Relaxed structures: Y6In2O

In Y6In2O, one In atom in 8 was replaced by Si or Pb. All runs used one cell of 36 atoms, in which the atoms and the lattice relaxed.

Y6In2O (Fm-3m), relaxed in r2SCAN+rVV10:
{"group": "Fm-3m", "cell": {"a": 9.64}, "sites": [["In", "8c", 0.25, 0.25, 0.25], ["O", "4a", 0, 0, 0], ["Y", "24e", 0, 0, 0.2462]]}

Si substituting for In in Y6In2O (Fm-3m), 1 in 8, relaxed in r2SCAN:
{"group": "P-43m", "cell": {"a": 9.644}, "sites": [["In", "1b", 0.5, 0.5, 0.5], ["In", "3c", 0, 0.5, 0.5], ["In", "3d", 0, 0, 0.5], ["O", "4e", 0.2519, 0.2519, 0.7481], ["Si", "1a", 0, 0, 0], ["Y", "12i", 0.0036, 0.2454, 0.7546], ["Y", "12i", 0.2482, 0.2482, 0.5032]]}

Si substituting for In in Y6In2O (Fm-3m), 1 in 8, relaxed in PBEsol:
{"group": "P-43m", "cell": {"a": 9.522}, "sites": [["In", "1b", 0.5, 0.5, 0.5], ["In", "3c", 0, 0.5, 0.5], ["In", "3d", 0, 0, 0.5], ["O", "4e", 0.251, 0.251, 0.749], ["Si", "1a", 0, 0, 0], ["Y", "12i", 0.0032, 0.2456, 0.7544], ["Y", "12i", 0.2485, 0.2485, 0.5032]]}

Si substituting for In in Y6In2O (Fm-3m), 1 in 8, relaxed in r2SCAN+rVV10:
{"group": "P-43m", "cell": {"a": 9.604}, "sites": [["In", "1b", 0.5, 0.5, 0.5], ["In", "3c", 0, 0.5, 0.5], ["In", "3d", 0, 0, 0.5], ["O", "4e", 0.2519, 0.2519, 0.7481], ["Si", "1a", 0, 0, 0], ["Y", "12i", 0.0035, 0.2455, 0.7545], ["Y", "12i", 0.2482, 0.2482, 0.5031]]}

Pb substituting for In in Y6In2O (Fm-3m), 1 in 8, relaxed in r2SCAN:
{"group": "P-43m", "cell": {"a": 9.688}, "sites": [["In", "1b", 0.5, 0.5, 0.5], ["In", "3c", 0, 0.5, 0.5], ["In", "3d", 0, 0, 0.5], ["O", "4e", 0.2503, 0.2503, 0.7497], ["Pb", "1a", 0, 0, 0], ["Y", "12i", 0.0035, 0.2509, 0.7491], ["Y", "12i", 0.2498, 0.2498, 0.5039]]}

Pb substituting for In in Y6In2O (Fm-3m), 1 in 8, relaxed in PBEsol:
{"group": "P-43m", "cell": {"a": 9.565}, "sites": [["In", "1b", 0.5, 0.5, 0.5], ["In", "3c", 0, 0.5, 0.5], ["In", "3d", 0, 0, 0.5], ["O", "4e", 0.2502, 0.2502, 0.7498], ["Pb", "1a", 0, 0, 0], ["Y", "12i", 0.0033, 0.2509, 0.7491], ["Y", "12i", 0.25, 0.25, 0.5037]]}

Pb substituting for In in Y6In2O (Fm-3m), 1 in 8, relaxed in r2SCAN+rVV10:
{"group": "P-43m", "cell": {"a": 9.645}, "sites": [["In", "1b", 0.5, 0.5, 0.5], ["In", "3c", 0, 0.5, 0.5], ["In", "3d", 0, 0, 0.5], ["O", "4e", 0.2503, 0.2503, 0.7497], ["Pb", "1a", 0, 0, 0], ["Y", "12i", 0.0034, 0.2509, 0.7491], ["Y", "12i", 0.2498, 0.2498, 0.5039]]}
